Relaxed structures: KNbO3

The amount of Co in KNbO3 was varied, by putting it in place of one Nb atom in cells of 30 and 20 atoms. In each cell the atoms and the lattice relaxed.

Co substituting for Nb in KNbO3 (P4mm), 16.7% Co, spin-polarized, relaxed in PBEsol (VASP):
30
Lattice="3.9298 4.0146 -3.9287 3.9298 -4.0145 -3.9287 -3.9311 0 -7.8586" pbc="T T T"
O 1.978 0.038 -13.681
Nb 2.036 1.944 -13.745
K -0.021 -0.031 -11.761
K 3.96 -0.045 -11.769
O 1.976 -1.983 -11.685
O 1.959 2.044 -11.709
K 0.007 3.978 -11.733
Co 1.979 -2.051 -9.777
O 0.034 -1.975 -9.781
O 3.885 -1.973 -9.771
O 1.961 -0.105 -9.777
O -1.956 0.042 -9.756
O 5.873 0.044 -9.795
Nb 1.962 1.738 -9.777
O 0.03 2.049 -9.77
Nb -1.968 1.943 -9.679
O 1.966 -1.983 -7.866
K -0.031 -0.04 -7.779
K 3.952 -0.032 -7.793
O 1.959 2.043 -7.848
Nb 1.964 -2.069 -5.947
O -0.037 -1.965 -5.86
O 1.938 0.036 -5.87
O 3.927 -1.966 -5.84
O -1.973 0.281 -5.847
Nb 1.924 1.945 -5.808
O 3.914 2.03 -5.846
O 1.955 -1.98 -3.907
K -0.008 -0.034 -3.894
O 1.963 2.034 -3.852

Co substituting for Nb in KNbO3 (P4mm), 25% Co, spin-polarized, relaxed in PBEsol (VASP):
20
Lattice="3.9626 3.9627 3.9098 -3.9722 3.9722 -3.9098 -3.9723 3.9723 3.9099" pbc="T T T"
Nb -2.008 2.193 -1.887
O -1.973 4.026 -1.887
O -3.808 5.902 -1.887
K -3.99 7.944 0.009
K -0.018 3.972 0.126
O -2.008 5.962 0.067
K -0.066 7.983 0.068
Co 1.891 2.064 2.022
O 2.025 3.79 2.022
O -1.98 3.928 2.023
O -3.997 5.934 2.023
O 0.026 5.934 2.023
Nb -2.029 5.983 2.022
O -1.98 7.951 2.023
O -4.044 9.899 2.023
Nb -2.211 9.935 2.023
O 1.995 5.922 3.977
O -2.008 5.962 3.979
K -0.066 7.983 3.977
O -1.978 9.895 3.977
